Monoclinic Si4Se5SO2 from first principles

Si4Se5SO2 was derived from SiS2 (I-42d) by replacing 25% of the S by O in an ordered pattern, then replacing 83.3% of the S by Se in an ordered pattern.

Method
r2SCAN: meta-GGA DFT (our DFT code), gave the structure
G0W0@r2SCAN: many-body GW (VASP), at the r2SCAN geometry
PBEsol: plane-wave DFT (our DFT code), relaxed for itself

Computing times, on virtual CPUs of a shared Intel Xeon server
Method | k-points | One run
r2SCAN (our DFT code) | 5×5×5 | 3 min on 2 CPUs
PBEsol (our DFT code) | 5×5×5 | 2.7 min on 1 CPU
r2SCAN+D3(BJ) (our DFT code) | 5×5×5 | 2.8 min on 1 CPU
HSE06 (VASP) | 3×3×3 | not given
DD-r2SCANH (our DFT code) | 3×3×3 | 4.1 min on 2 CPUs
G0W0@r2SCAN (VASP) | 3×3×3 | not given
evGW@r2SCAN (VASP) | 2×2×2 | not given
One run is the wall time to compute the 12-atom cell from scratch, at fixed geometry with those k-points, plus any analysis of its bands, orbitals and charges, which differs between methods. One run of DD-r2SCANH (our DFT code) leaves out the run for its permittivity.

The G0W0@r2SCAN k-mesh misses a band edge, which was reached by a step of 0.15 eV along the r2SCAN bands. The formation energy's elemental references include the S8 molecule.

Properties
Property | r2SCAN | G0W0@r2SCAN | PBEsol
Band gap (eV) | 2.93 | 4.23 | 2.38
Formation energy (eV/atom) | −1.062 | n/a | −0.958
Volume per atom (Å³) | 23.18 | n/a | 22.52
Mean static permittivity | 6.9 | n/a | 7.9

In r2SCAN the gap is nearly direct in this ordered cell; the valence edge is mainly Se p; the conduction edge is mainly Si p, Se p and Si s. evGW@r2SCAN tends to overestimate gaps. The self-consistent evGW@r2SCAN in the program VASP gives a band gap of 4.69 eV.

Stability
At 0 K, r2SCAN finds no imaginary vibration at the zone centre.

Structure
The crystal is monoclinic (C2). Its primitive cell in POSCAR format:
Si4Se5SO2
1.0
0 0 -5.9766
4.4776 -2.6878 -2.9883
-3.999 -7.9951 -2.9883
Si O Se S
4 2 5 1
Direct
0.3975 0.3845 0.8608
0.8905 0.874 0.3588
0.0179 0.9905 0.0142
0.4982 0.501 0.5162
0.5409 0.4448 0.6871
0.0478 0.9302 0.1879
0.0794 0.8393 0.5417
0.6081 0.3417 0.0342
0.4691 0.1875 0.4375
0.359 0.0333 0.8408
0.8354 0.5357 0.3333
0.006 0.6875 0.9375